Relaxed structures: Li3Sb

In Li3Sb, every Li atom was replaced by Na, K or Ag. Each began in the structure of Li3Sb, and the atoms and the lattice relaxed within its symmetry.

Li3Sb (P63/mmc), relaxed in LDA (VASP):
{"group": "P6_3/mmc", "cell": {"a": 4.589, "c": 8.159}, "sites": [["Li", "2b", 0, 0, 0.25], ["Li", "4f", "1/3", "2/3", 0.5879], ["Sb", "2c", "1/3", "2/3", 0.25]]}

Li3Sb (P63/mmc), relaxed in rSCAN (VASP):
{"group": "P6_3/mmc", "cell": {"a": 4.689, "c": 8.351}, "sites": [["Li", "2b", 0, 0, 0.25], ["Li", "4f", "1/3", "2/3", 0.5877], ["Sb", "2c", "1/3", "2/3", 0.25]]}

Li3Sb (P63/mmc), relaxed in PBE+D3(BJ) (CP2K):
{"group": "P6_3/mmc", "cell": {"a": 4.59, "c": 8.12}, "sites": [["Li", "2b", 0, 0, 0.25], ["Li", "4f", "1/3", "2/3", 0.5873], ["Sb", "2c", "1/3", "2/3", 0.25]]}

Na3Sb (P63/mmc), relaxed in LDA (VASP):
{"group": "P6_3/mmc", "cell": {"a": 5.222, "c": 9.285}, "sites": [["Na", "2b", 0, 0, 0.25], ["Na", "4f", "1/3", "2/3", 0.5831], ["Sb", "2c", "1/3", "2/3", 0.25]]}

Na3Sb (P63/mmc), relaxed in rSCAN (VASP):
{"group": "P6_3/mmc", "cell": {"a": 5.326, "c": 9.485}, "sites": [["Na", "2b", 0, 0, 0.25], ["Na", "4f", "1/3", "2/3", 0.5838], ["Sb", "2c", "1/3", "2/3", 0.25]]}

Na3Sb (P63/mmc), relaxed in PBE+D3(BJ) (CP2K):
{"group": "P6_3/mmc", "cell": {"a": 5.301, "c": 9.395}, "sites": [["Na", "2b", 0, 0, 0.25], ["Na", "4f", "1/3", "2/3", 0.581], ["Sb", "2c", "1/3", "2/3", 0.25]]}

K3Sb (P63/mmc), relaxed in PBEsol (GPAW):
{"group": "P6_3/mmc", "cell": {"a": 6.001, "c": 10.65}, "sites": [["K", "2b", 0, 0, 0.25], ["K", "4f", "1/3", "2/3", 0.5818], ["Sb", "2c", "1/3", "2/3", 0.25]]}

K3Sb (P63/mmc), relaxed in rSCAN (VASP):
{"group": "P6_3/mmc", "cell": {"a": 6.087, "c": 10.807}, "sites": [["K", "2b", 0, 0, 0.25], ["K", "4f", "1/3", "2/3", 0.5824], ["Sb", "2c", "1/3", "2/3", 0.25]]}

K3Sb (P63/mmc), relaxed in PBE+D3(BJ) (CP2K):
{"group": "P6_3/mmc", "cell": {"a": 6.033, "c": 10.672}, "sites": [["K", "2b", 0, 0, 0.25], ["K", "4f", "1/3", "2/3", 0.5815], ["Sb", "2c", "1/3", "2/3", 0.25]]}

Ag3Sb (P63/mmc), unstable to distortion according to a learned potential, relaxed in r2SCAN (VASP) (doubtful):
{"group": "P6_3/mmc", "cell": {"a": 4.803, "c": 8.428}, "sites": [["Ag", "2b", 0, 0, 0.25], ["Ag", "4f", "1/3", "2/3", 0.5817], ["Sb", "2c", "1/3", "2/3", 0.25]]}

Ag3Sb (P63/mmc), unstable to distortion according to a learned potential, relaxed in PBEsol (GPAW):
{"group": "P6_3/mmc", "cell": {"a": 4.728, "c": 8.332}, "sites": [["Ag", "2b", 0, 0, 0.25], ["Ag", "4f", "1/3", "2/3", 0.5817], ["Sb", "2c", "1/3", "2/3", 0.25]]}

Ag3Sb (P63/mmc), unstable to distortion according to a learned potential, relaxed in LDA (VASP):
{"group": "P6_3/mmc", "cell": {"a": 4.678, "c": 8.244}, "sites": [["Ag", "2b", 0, 0, 0.25], ["Ag", "4f", "1/3", "2/3", 0.582], ["Sb", "2c", "1/3", "2/3", 0.25]]}

Ag3Sb (P63/mmc), unstable to distortion according to a learned potential, relaxed in rSCAN (VASP):
{"group": "P6_3/mmc", "cell": {"a": 4.798, "c": 8.426}, "sites": [["Ag", "2b", 0, 0, 0.25], ["Ag", "4f", "1/3", "2/3", 0.5819], ["Sb", "2c", "1/3", "2/3", 0.25]]}

Ag3Sb (P63/mmc), unstable to distortion according to a learned potential, relaxed in PBE+D3(BJ) (CP2K):
{"group": "P6_3/mmc", "cell": {"a": 4.776, "c": 8.394}, "sites": [["Ag", "2b", 0, 0, 0.25], ["Ag", "4f", "1/3", "2/3", 0.5821], ["Sb", "2c", "1/3", "2/3", 0.25]]}
